Relaxed structures: HgZnS2

In HgZnS2, one S atom in 16 (next to 1 Hg and 3 Zn) was replaced by Cl, Se or Br. All runs used one cell of 32 atoms, in which the atoms and the lattice relaxed.

Cl substituting for S (next to 1 Hg and 3 Zn) in HgZnS2 (P63mc), 1 in 16, relaxed in r2SCAN:
{"group": "P3m1", "cell": {"a": 7.997, "c": 13.416}, "sites": [["Cl", "1a", 0, 0, 0.948], ["Hg", "1a", 0, 0, 0.6969], ["Hg", "1b", "1/3", "2/3", 0.2502], ["Hg", "3d", 0.3359, 0.168, 0.2601], ["Hg", "3d", 0.5045, 0.0091, 0.7593], ["S", "1b", "1/3", "2/3", 0.4408], ["S", "1c", "2/3", "1/3", 0.1777], ["S", "1c", "2/3", "1/3", 0.673], ["S", "3d", 0.1641, 0.3283, 0.1758], ["S", "3d", 0.1753, 0.3506, 0.672], ["S", "3d", 0.3328, 0.1664, 0.4492], ["S", "3d", 0.501, 0.0021, 0.9491], ["Zn", "1c", "2/3", "1/3", 0.0066], ["Zn", "1c", "2/3", "1/3", 0.4989], ["Zn", "3d", 0.1699, 0.3399, 0.4973], ["Zn", "3d", 0.1781, 0.3562, 0.0066]]}

Cl substituting for S (next to 1 Hg and 3 Zn) in HgZnS2 (P63mc), 1 in 16, relaxed in PBEsol:
{"group": "P3m1", "cell": {"a": 7.95, "c": 13.266}, "sites": [["Cl", "1a", 0, 0, 0.9484], ["Hg", "1a", 0, 0, 0.6982], ["Hg", "1b", "1/3", "2/3", 0.2502], ["Hg", "3d", 0.3357, 0.1678, 0.2593], ["Hg", "3d", 0.5044, 0.0089, 0.7587], ["S", "1b", "1/3", "2/3", 0.4412], ["S", "1c", "2/3", "1/3", 0.1785], ["S", "1c", "2/3", "1/3", 0.6735], ["S", "3d", 0.1643, 0.3286, 0.1768], ["S", "3d", 0.1752, 0.3504, 0.673], ["S", "3d", 0.3329, 0.1664, 0.4491], ["S", "3d", 0.5013, 0.0025, 0.9487], ["Zn", "1c", "2/3", "1/3", 0.006], ["Zn", "1c", "2/3", "1/3", 0.4982], ["Zn", "3d", 0.1696, 0.3393, 0.497], ["Zn", "3d", 0.1776, 0.3552, 0.006]]}

Se substituting for S (next to 1 Hg and 3 Zn) in HgZnS2 (P63mc), 1 in 16, relaxed in r2SCAN:
{"group": "P3m1", "cell": {"a": 7.978, "c": 13.242}, "sites": [["Hg", "1a", 0, 0, 0.7476], ["Hg", "1b", "1/3", "2/3", 0.2577], ["Hg", "3d", 0.3333, 0.1666, 0.2552], ["Hg", "3d", 0.5, 0.0001, 0.7557], ["S", "1b", "1/3", "2/3", 0.4471], ["S", "1c", "2/3", "1/3", 0.1744], ["S", "1c", "2/3", "1/3", 0.6746], ["S", "3d", 0.1675, 0.335, 0.1756], ["S", "3d", 0.1683, 0.3366, 0.6728], ["S", "3d", 0.3335, 0.1667, 0.4464], ["S", "3d", 0.5001, 0.0002, 0.9466], ["Se", "1a", 0, 0, 0.9452], ["Zn", "1c", "2/3", "1/3", 0.4993], ["Zn", "1c", "2/3", "1/3", 0.9999], ["Zn", "3d", 0.1668, 0.3336, 0.4982], ["Zn", "3d", 0.1714, 0.3427, 0.0009]]}

Se substituting for S (next to 1 Hg and 3 Zn) in HgZnS2 (P63mc), 1 in 16, relaxed in PBEsol:
{"group": "P3m1", "cell": {"a": 7.93, "c": 13.112}, "sites": [["Hg", "1a", 0, 0, 0.7473], ["Hg", "1b", "1/3", "2/3", 0.2573], ["Hg", "3d", 0.3332, 0.1666, 0.2548], ["Hg", "3d", 0.5, 0.0001, 0.7551], ["S", "1b", "1/3", "2/3", 0.4473], ["S", "1c", "2/3", "1/3", 0.1751], ["S", "1c", "2/3", "1/3", 0.6752], ["S", "3d", 0.1675, 0.335, 0.1763], ["S", "3d", 0.1682, 0.3365, 0.6735], ["S", "3d", 0.3335, 0.1667, 0.4465], ["S", "3d", 0.5002, 0.0004, 0.9466], ["Se", "1a", 0, 0, 0.9456], ["Zn", "1c", "2/3", "1/3", 0.4989], ["Zn", "1c", "2/3", "1/3", 0.9996], ["Zn", "3d", 0.1668, 0.3336, 0.4979], ["Zn", "3d", 0.1716, 0.3432, 0.0007]]}

Br substituting for S (next to 1 Hg and 3 Zn) in HgZnS2 (P63mc), 1 in 16, relaxed in r2SCAN:
{"group": "P3m1", "cell": {"a": 8.019, "c": 13.414}, "sites": [["Br", "1a", 0, 0, 0.9406], ["Hg", "1a", 0, 0, 0.696], ["Hg", "1b", "1/3", "2/3", 0.252], ["Hg", "3d", 0.3362, 0.1681, 0.2599], ["Hg", "3d", 0.5041, 0.0083, 0.7587], ["S", "1b", "1/3", "2/3", 0.4418], ["S", "1c", "2/3", "1/3", 0.1779], ["S", "1c", "2/3", "1/3", 0.6736], ["S", "3d", 0.1648, 0.3296, 0.1769], ["S", "3d", 0.1751, 0.3502, 0.6717], ["S", "3d", 0.333, 0.1665, 0.4493], ["S", "3d", 0.501, 0.0019, 0.9492], ["Zn", "1c", "2/3", "1/3", 0.0068], ["Zn", "1c", "2/3", "1/3", 0.4992], ["Zn", "3d", 0.1697, 0.3393, 0.4971], ["Zn", "3d", 0.1817, 0.3635, 0.008]]}

Br substituting for S (next to 1 Hg and 3 Zn) in HgZnS2 (P63mc), 1 in 16, relaxed in PBEsol:
{"group": "P3m1", "cell": {"a": 7.972, "c": 13.26}, "sites": [["Br", "1a", 0, 0, 0.9408], ["Hg", "1a", 0, 0, 0.6994], ["Hg", "1b", "1/3", "2/3", 0.2521], ["Hg", "3d", 0.3358, 0.1679, 0.259], ["Hg", "3d", 0.504, 0.008, 0.7578], ["S", "1b", "1/3", "2/3", 0.4425], ["S", "1c", "2/3", "1/3", 0.1787], ["S", "1c", "2/3", "1/3", 0.6741], ["S", "3d", 0.1649, 0.3299, 0.1778], ["S", "3d", 0.1748, 0.3497, 0.6728], ["S", "3d", 0.333, 0.1665, 0.4491], ["S", "3d", 0.5012, 0.0025, 0.9486], ["Zn", "1c", "2/3", "1/3", 0.0062], ["Zn", "1c", "2/3", "1/3", 0.4984], ["Zn", "3d", 0.1692, 0.3385, 0.4969], ["Zn", "3d", 0.1814, 0.3629, 0.0073]]}
